Relaxed structures: ScN

In ScN, a fraction x of the Sc atoms was replaced by In. Every composition used one cell of 8 atoms with 4 of these sites, and the atoms and the lattice relaxed.

Sc3InN4 (Pm-3m), relaxed in PBEsol (VASP):
{"group": "Pm-3m", "cell": {"a": 4.524}, "sites": [["In", "1a", 0, 0, 0], ["N", "1b", 0.5, 0.5, 0.5], ["N", "3d", 0, 0, 0.5], ["Sc", "3c", 0, 0.5, 0.5]]}

ScIn3N4 (Pm-3m), relaxed in PBEsol (VASP):
{"group": "Pm-3m", "cell": {"a": 4.614}, "sites": [["In", "3c", 0, 0.5, 0.5], ["N", "1b", 0.5, 0.5, 0.5], ["N", "3d", 0, 0, 0.5], ["Sc", "1a", 0, 0, 0]]}
